Relaxed structures: KLi2SbSe3S

In KLi2SbSe3S, every Li atom was replaced by Na or Ag. Each began in the structure of KLi2SbSe3S, and the atoms and the lattice relaxed within its symmetry.

KLi2SbSe3S (Cm), relaxed in PBEsol:
{"group": "Cm", "cell": {"a": 8.617, "b": 9.819, "c": 6.46, "beta": 131.05}, "sites": [["K", "2a", 0.0121, 0, 0.0118], ["Li", "4b", 0.4919, 0.2405, 0.5017], ["S", "2a", 0.4632, 0, 0.5957], ["Sb", "2a", 0.4987, 0, 0.9906], ["Se", "2a", 0.3718, 0.5, 0.4057], ["Se", "4b", 0.3353, 0.2076, 0.9964]]}

KNa2SbSe3S (Cm), relaxed in r2SCAN:
{"group": "Cm", "cell": {"a": 8.249, "b": 11.038, "c": 6.443, "beta": 129.66}, "sites": [["K", "2a", 0.0213, 0, 0.9977], ["Na", "4b", 0.405, 0.2447, 0.5012], ["S", "2a", 0.4992, 0, 0.6111], ["Sb", "2a", 0.0237, 0.5, 0.9946], ["Se", "2a", 0.4019, 0.5, 0.3972], ["Se", "4b", 0.372, 0.1952, 0.9985]]}

KAg2SbSe3S (Cm), relaxed in r2SCAN (doubtful: it relaxed to a cell whose proportions differ from the given one's by over 8%):
{"group": "Cm", "cell": {"a": 9.014, "b": 9.979, "c": 6.678, "beta": 131.55}, "sites": [["Ag", "4b", 0.4961, 0.2421, 0.507], ["K", "2a", 0.0142, 0, 0.0082], ["S", "2a", 0.4492, 0, 0.5962], ["Sb", "2a", 0.4975, 0, 0.9901], ["Se", "2a", 0.3599, 0.5, 0.3931], ["Se", "4b", 0.3434, 0.2052, 0.9993]]}
